Relaxed structures: Ru2B3

In Ru2B3, one B atom in 24 (6-fold site) was replaced by F, S or Se. All runs used one cell of 40 atoms, in which the atoms and the lattice relaxed.

F substituting for B (6-fold site) in Ru2B3 (P63/mmc), 1 in 24, relaxed in r2SCAN:
{"group": "P-6m2", "cell": {"a": 5.806, "c": 12.942}, "sites": [["B", "1f", "2/3", "1/3", 0.5], ["B", "2g", 0, 0, 0.2214], ["B", "2i", "2/3", "1/3", 0.2821], ["B", "3j", 0.008, 0.504, 0], ["B", "3k", 0.1662, 0.3325, 0.5], ["B", "6n", 0.0037, 0.5019, 0.2228], ["B", "6n", 0.1658, 0.3315, 0.2831], ["F", "1a", 0, 0, 0], ["Ru", "2g", 0, 0, 0.3917], ["Ru", "2i", "2/3", "1/3", 0.1115], ["Ru", "6n", 0.1699, 0.3397, 0.118], ["Ru", "6n", 0.5, 0, 0.391]]}

F substituting for B (6-fold site) in Ru2B3 (P63/mmc), 1 in 24, relaxed in PBEsol:
{"group": "P-6m2", "cell": {"a": 5.772, "c": 12.921}, "sites": [["B", "1f", "2/3", "1/3", 0.5], ["B", "2g", 0, 0, 0.2214], ["B", "2i", "2/3", "1/3", 0.2821], ["B", "3j", 0.0087, 0.5043, 0], ["B", "3k", 0.1663, 0.3326, 0.5], ["B", "6n", 0.0032, 0.5016, 0.2227], ["B", "6n", 0.1658, 0.3316, 0.2832], ["F", "1a", 0, 0, 0], ["Ru", "2g", 0, 0, 0.3917], ["Ru", "2i", "2/3", "1/3", 0.1113], ["Ru", "6n", 0.1697, 0.3394, 0.1176], ["Ru", "6n", 0.5, 0.0001, 0.3911]]}

F substituting for B (6-fold site) in Ru2B3 (P63/mmc), 1 in 24, relaxed in HSE06:
{"group": "P-6m2", "cell": {"a": 5.766, "c": 12.889}, "sites": [["B", "1f", "2/3", "1/3", 0.5], ["B", "2g", 0, 0, 0.2212], ["B", "2i", "2/3", "1/3", 0.2835], ["B", "3j", 0.0092, 0.5046, 0], ["B", "3k", 0.1663, 0.3325, 0.5], ["B", "6n", 0.0042, 0.5021, 0.2223], ["B", "6n", 0.1656, 0.3312, 0.2843], ["F", "1a", 0, 0, 0], ["Ru", "2g", 0, 0, 0.3918], ["Ru", "2i", "2/3", "1/3", 0.112], ["Ru", "6n", 0.1695, 0.339, 0.1184], ["Ru", "6n", 0.5, 0, 0.391]]}

F substituting for B (6-fold site) in Ru2B3 (P63/mmc), 1 in 24, relaxed in HISS:
{"group": "P-6m2", "cell": {"a": 5.741, "c": 12.848}, "sites": [["B", "1f", "2/3", "1/3", 0.5], ["B", "2g", 0, 0, 0.2214], ["B", "2i", "2/3", "1/3", 0.2839], ["B", "3j", 0.0093, 0.5047, 0], ["B", "3k", 0.1662, 0.3325, 0.5], ["B", "6n", 0.0045, 0.5023, 0.2221], ["B", "6n", 0.1656, 0.3311, 0.2846], ["F", "1a", 0, 0, 0], ["Ru", "2g", 0, 0, 0.3919], ["Ru", "2i", "2/3", "1/3", 0.1122], ["Ru", "6n", 0.1691, 0.3381, 0.1186], ["Ru", "6n", 0.5, 0.0001, 0.3909]]}

S substituting for B (6-fold site) in Ru2B3 (P63/mmc), 1 in 24, relaxed in r2SCAN:
{"group": "P-6m2", "cell": {"a": 5.888, "c": 12.759}, "sites": [["B", "1f", "2/3", "1/3", 0.5], ["B", "2g", 0, 0, 0.2213], ["B", "2i", "2/3", "1/3", 0.2834], ["B", "3j", 0.5024, 0.0048, 0], ["B", "3k", 0.1663, 0.3327, 0.5], ["B", "6n", 0.1666, 0.3332, 0.2834], ["B", "6n", 0.5004, 0.0008, 0.2216], ["Ru", "2g", 0, 0, 0.3905], ["Ru", "2i", "2/3", "1/3", 0.1112], ["Ru", "6n", 0.0001, 0.5001, 0.3904], ["Ru", "6n", 0.1709, 0.3419, 0.1123], ["S", "1a", 0, 0, 0]]}

S substituting for B (6-fold site) in Ru2B3 (P63/mmc), 1 in 24, relaxed in PBEsol:
{"group": "P-6m2", "cell": {"a": 5.853, "c": 12.737}, "sites": [["B", "1f", "2/3", "1/3", 0.5], ["B", "2g", 0, 0, 0.2209], ["B", "2i", "2/3", "1/3", 0.2834], ["B", "3j", 0.5025, 0.0049, 0], ["B", "3k", 0.1663, 0.3326, 0.5], ["B", "6n", 0.1666, 0.3332, 0.2834], ["B", "6n", 0.5005, 0.001, 0.2215], ["Ru", "2g", 0, 0, 0.3906], ["Ru", "2i", "2/3", "1/3", 0.111], ["Ru", "6n", 0.0002, 0.5001, 0.3906], ["Ru", "6n", 0.171, 0.342, 0.1122], ["S", "1a", 0, 0, 0]]}

S substituting for B (6-fold site) in Ru2B3 (P63/mmc), 1 in 24, relaxed in HSE06:
{"group": "P-6m2", "cell": {"a": 5.847, "c": 12.703}, "sites": [["B", "1f", "2/3", "1/3", 0.5], ["B", "2g", 0, 0, 0.2208], ["B", "2i", "2/3", "1/3", 0.2847], ["B", "3j", 0.5024, 0.0048, 0], ["B", "3k", 0.1664, 0.3328, 0.5], ["B", "6n", 0.1667, 0.3333, 0.2847], ["B", "6n", 0.5003, 0.0007, 0.221], ["Ru", "2g", 0, 0, 0.3904], ["Ru", "2i", "2/3", "1/3", 0.1115], ["Ru", "6n", 0, 0.5, 0.3903], ["Ru", "6n", 0.1698, 0.3396, 0.1124], ["S", "1a", 0, 0, 0]]}

S substituting for B (6-fold site) in Ru2B3 (P63/mmc), 1 in 24, relaxed in HISS:
{"group": "P-6m2", "cell": {"a": 5.821, "c": 12.665}, "sites": [["B", "1f", "2/3", "1/3", 0.5], ["B", "2g", 0, 0, 0.2206], ["B", "2i", "2/3", "1/3", 0.285], ["B", "3j", 0.5026, 0.0053, 0], ["B", "3k", 0.1664, 0.3328, 0.5], ["B", "6n", 0.1667, 0.3334, 0.2848], ["B", "6n", 0.5003, 0.0006, 0.2208], ["Ru", "2g", 0, 0, 0.3903], ["Ru", "2i", "2/3", "1/3", 0.1116], ["Ru", "6n", 0, 0.5, 0.3902], ["Ru", "6n", 0.1696, 0.3392, 0.1123], ["S", "1a", 0, 0, 0]]}

Se substituting for B (6-fold site) in Ru2B3 (P63/mmc), 1 in 24, relaxed in r2SCAN:
{"group": "P-6m2", "cell": {"a": 5.908, "c": 12.824}, "sites": [["B", "1f", "2/3", "1/3", 0.5], ["B", "2g", 0, 0, 0.2222], ["B", "2i", "2/3", "1/3", 0.2844], ["B", "3j", 0.5021, 0.0042, 0], ["B", "3k", 0.1663, 0.3327, 0.5], ["B", "6n", 0.1665, 0.3331, 0.2851], ["B", "6n", 0.5007, 0.0014, 0.2237], ["Ru", "2g", 0, 0, 0.3911], ["Ru", "2i", "2/3", "1/3", 0.1119], ["Ru", "6n", 0.174, 0.3481, 0.1156], ["Ru", "6n", 0.5, 0, 0.3911], ["Se", "1a", 0, 0, 0]]}

Se substituting for B (6-fold site) in Ru2B3 (P63/mmc), 1 in 24, relaxed in PBEsol:
{"group": "P-6m2", "cell": {"a": 5.869, "c": 12.816}, "sites": [["B", "1f", "2/3", "1/3", 0.5], ["B", "2g", 0, 0, 0.222], ["B", "2i", "2/3", "1/3", 0.2844], ["B", "3j", 0.5019, 0.0037, 0], ["B", "3k", 0.1663, 0.3327, 0.5], ["B", "6n", 0.1665, 0.3331, 0.2852], ["B", "6n", 0.5009, 0.0018, 0.2237], ["Ru", "2g", 0, 0, 0.3912], ["Ru", "2i", "2/3", "1/3", 0.112], ["Ru", "6n", 0, 0.5, 0.3914], ["Ru", "6n", 0.174, 0.3481, 0.1159], ["Se", "1a", 0, 0, 0]]}

Se substituting for B (6-fold site) in Ru2B3 (P63/mmc), 1 in 24, relaxed in HSE06:
{"group": "P-6m2", "cell": {"a": 5.869, "c": 12.761}, "sites": [["B", "1f", "2/3", "1/3", 0.5], ["B", "2g", 0, 0, 0.2214], ["B", "2i", "2/3", "1/3", 0.2856], ["B", "3j", 0.5021, 0.0042, 0], ["B", "3k", 0.1664, 0.3328, 0.5], ["B", "6n", 0.1666, 0.3332, 0.2862], ["B", "6n", 0.5007, 0.0014, 0.2229], ["Ru", "2g", 0, 0, 0.3909], ["Ru", "2i", "2/3", "1/3", 0.1121], ["Ru", "6n", 0.173, 0.346, 0.1154], ["Ru", "6n", 0.5001, 0.0001, 0.391], ["Se", "1a", 0, 0, 0]]}

Se substituting for B (6-fold site) in Ru2B3 (P63/mmc), 1 in 24, relaxed in HISS:
{"group": "P-6m2", "cell": {"a": 5.843, "c": 12.719}, "sites": [["B", "1f", "2/3", "1/3", 0.5], ["B", "2g", 0, 0, 0.2212], ["B", "2i", "2/3", "1/3", 0.2859], ["B", "3j", 0.5024, 0.0049, 0], ["B", "3k", 0.1664, 0.3327, 0.5], ["B", "6n", 0.1666, 0.3332, 0.2863], ["B", "6n", 0.5006, 0.0012, 0.2226], ["Ru", "2g", 0, 0, 0.3907], ["Ru", "2i", "2/3", "1/3", 0.1123], ["Ru", "6n", 0.1728, 0.3456, 0.1151], ["Ru", "6n", 0.5001, 0.0001, 0.3909], ["Se", "1a", 0, 0, 0]]}
